Relaxed structures: VNiSi

In VNiSi, one Si atom in 12 (next to 4 Ni and 6 V) was replaced by Al, Ga or Sn. All runs used one cell of 36 atoms, in which the atoms and the lattice relaxed.

VNiSi (P3m1), spin-polarized, relaxed in PBEsol:
{"group": "P3m1", "cell": {"a": 3.785, "c": 9.672}, "sites": [["Ni", "1a", 0, 0, 0.6498], ["Ni", "1b", "1/3", "2/3", 0.3334], ["Ni", "1c", "2/3", "1/3", 0.0148], ["Si", "1a", 0, 0, 0.4137], ["Si", "1b", "1/3", "2/3", 0.0867], ["Si", "1b", "1/3", "2/3", 0.5866], ["V", "1a", 0, 0, 0.9175], ["V", "1c", "2/3", "1/3", 0.2493], ["V", "1c", "2/3", "1/3", 0.7482]]}

Al substituting for Si (next to 4 Ni and 6 V) in VNiSi (P3m1), 1 in 12, spin-polarized, relaxed in PBEsol:
{"group": "P3m1", "cell": {"a": 7.59, "c": 9.673}, "sites": [["Al", "1a", 0, 0, 0.9153], ["Ni", "1a", 0, 0, 0.6623], ["Ni", "1b", "1/3", "2/3", 0.3489], ["Ni", "1c", "2/3", "1/3", 0.984], ["Ni", "3d", 0.1706, 0.3413, 0.9885], ["Ni", "3d", 0.3335, 0.1667, 0.3498], ["Ni", "3d", 0.5003, 0.0005, 0.6658], ["Si", "1a", 0, 0, 0.4142], ["Si", "1b", "1/3", "2/3", 0.5861], ["Si", "3d", 0.0003, 0.5002, 0.4133], ["Si", "3d", 0.3326, 0.1663, 0.587], ["Si", "3d", 0.5001, 0.0002, 0.912], ["V", "1b", "1/3", "2/3", 0.083], ["V", "1c", "2/3", "1/3", 0.2526], ["V", "1c", "2/3", "1/3", 0.7495], ["V", "3d", 0.1654, 0.3308, 0.2525], ["V", "3d", 0.1675, 0.335, 0.7505], ["V", "3d", 0.3378, 0.1689, 0.0819]]}

Al substituting for Si (next to 4 Ni and 6 V) in VNiSi (P3m1), 1 in 12, spin-polarized, relaxed in r2SCAN (doubtful):
{"group": "P3m1", "cell": {"a": 7.628, "c": 9.729}, "sites": [["Al", "1a", 0, 0, 0.9146], ["Ni", "1a", 0, 0, 0.662], ["Ni", "1b", "1/3", "2/3", 0.35], ["Ni", "1c", "2/3", "1/3", 0.9836], ["Ni", "3d", 0.1708, 0.3416, 0.9871], ["Ni", "3d", 0.3339, 0.1669, 0.3496], ["Ni", "3d", 0.5004, 0.0007, 0.6656], ["Si", "1a", 0, 0, 0.4152], ["Si", "1b", "1/3", "2/3", 0.5861], ["Si", "3d", 0.0003, 0.5002, 0.4156], ["Si", "3d", 0.3325, 0.1662, 0.5862], ["Si", "3d", 0.5, 0, 0.9115], ["V", "1b", "1/3", "2/3", 0.085], ["V", "1c", "2/3", "1/3", 0.2534], ["V", "1c", "2/3", "1/3", 0.749], ["V", "3d", 0.1659, 0.3319, 0.2522], ["V", "3d", 0.1673, 0.3347, 0.7497], ["V", "3d", 0.3365, 0.1682, 0.0828]]}

Ga substituting for Si (next to 4 Ni and 6 V) in VNiSi (P3m1), 1 in 12, spin-polarized, relaxed in PBEsol:
{"group": "P3m1", "cell": {"a": 7.585, "c": 9.672}, "sites": [["Ga", "1a", 0, 0, 0.9124], ["Ni", "1a", 0, 0, 0.6603], ["Ni", "1b", "1/3", "2/3", 0.3493], ["Ni", "1c", "2/3", "1/3", 0.9856], ["Ni", "3d", 0.1709, 0.3419, 0.9886], ["Ni", "3d", 0.334, 0.167, 0.3497], ["Ni", "3d", 0.5001, 0.0003, 0.6664], ["Si", "1a", 0, 0, 0.4136], ["Si", "1b", "1/3", "2/3", 0.5868], ["Si", "3d", 0.0003, 0.5002, 0.4136], ["Si", "3d", 0.3333, 0.1666, 0.5867], ["Si", "3d", 0.5003, 0.0006, 0.9124], ["V", "1b", "1/3", "2/3", 0.0825], ["V", "1c", "2/3", "1/3", 0.2524], ["V", "1c", "2/3", "1/3", 0.7504], ["V", "3d", 0.1655, 0.3311, 0.2526], ["V", "3d", 0.1668, 0.3336, 0.7509], ["V", "3d", 0.3341, 0.1671, 0.0813]]}

Ga substituting for Si (next to 4 Ni and 6 V) in VNiSi (P3m1), 1 in 12, spin-polarized, relaxed in r2SCAN (doubtful):
{"group": "P3m1", "cell": {"a": 7.624, "c": 9.728}, "sites": [["Ga", "1a", 0, 0, 0.9121], ["Ni", "1a", 0, 0, 0.66], ["Ni", "1b", "1/3", "2/3", 0.3502], ["Ni", "1c", "2/3", "1/3", 0.9845], ["Ni", "3d", 0.1712, 0.3425, 0.9875], ["Ni", "3d", 0.3338, 0.1669, 0.3495], ["Ni", "3d", 0.5002, 0.0004, 0.666], ["Si", "1a", 0, 0, 0.415], ["Si", "1b", "1/3", "2/3", 0.5867], ["Si", "3d", 0.3331, 0.1665, 0.586], ["Si", "3d", 0.5, 0, 0.4158], ["Si", "3d", 0.5002, 0.0004, 0.9119], ["V", "1b", "1/3", "2/3", 0.084], ["V", "1c", "2/3", "1/3", 0.2521], ["V", "1c", "2/3", "1/3", 0.7495], ["V", "3d", 0.1662, 0.3324, 0.2529], ["V", "3d", 0.1667, 0.3334, 0.7501], ["V", "3d", 0.3335, 0.1667, 0.0824]]}

Sn substituting for Si (next to 4 Ni and 6 V) in VNiSi (P3m1), 1 in 12, spin-polarized, relaxed in PBEsol:
{"group": "P3m1", "cell": {"a": 7.624, "c": 9.712}, "sites": [["Ni", "1a", 0, 0, 0.657], ["Ni", "1b", "1/3", "2/3", 0.3495], ["Ni", "1c", "2/3", "1/3", 0.979], ["Ni", "3d", 0.0002, 0.5001, 0.6647], ["Ni", "3d", 0.1758, 0.3516, 0.9917], ["Ni", "3d", 0.3325, 0.1662, 0.3505], ["Si", "1a", 0, 0, 0.4127], ["Si", "1b", "1/3", "2/3", 0.5845], ["Si", "3d", 0, 0.5, 0.9112], ["Si", "3d", 0.3322, 0.1661, 0.5866], ["Si", "3d", 0.5002, 0.0004, 0.4118], ["Sn", "1a", 0, 0, 0.9171], ["V", "1b", "1/3", "2/3", 0.0856], ["V", "1c", "2/3", "1/3", 0.2518], ["V", "1c", "2/3", "1/3", 0.747], ["V", "3d", 0.1656, 0.3312, 0.2539], ["V", "3d", 0.1702, 0.3404, 0.7485], ["V", "3d", 0.3478, 0.1739, 0.0863]]}

Sn substituting for Si (next to 4 Ni and 6 V) in VNiSi (P3m1), 1 in 12, spin-polarized, relaxed in r2SCAN (doubtful):
{"group": "P3m1", "cell": {"a": 7.676, "c": 9.76}, "sites": [["Ni", "1a", 0, 0, 0.657], ["Ni", "1b", "1/3", "2/3", 0.3506], ["Ni", "1c", "2/3", "1/3", 0.9727], ["Ni", "3d", 0.0004, 0.5002, 0.6643], ["Ni", "3d", 0.1761, 0.3523, 0.9921], ["Ni", "3d", 0.3312, 0.1656, 0.3498], ["Si", "1a", 0, 0, 0.4142], ["Si", "1b", "1/3", "2/3", 0.5848], ["Si", "3d", 0.0017, 0.5008, 0.9104], ["Si", "3d", 0.3317, 0.1659, 0.5856], ["Si", "3d", 0.5002, 0.0004, 0.4147], ["Sn", "1a", 0, 0, 0.919], ["V", "1b", "1/3", "2/3", 0.0871], ["V", "1c", "2/3", "1/3", 0.2542], ["V", "1c", "2/3", "1/3", 0.7451], ["V", "3d", 0.1662, 0.3324, 0.2534], ["V", "3d", 0.1698, 0.3395, 0.748], ["V", "3d", 0.3536, 0.1768, 0.0868]]}
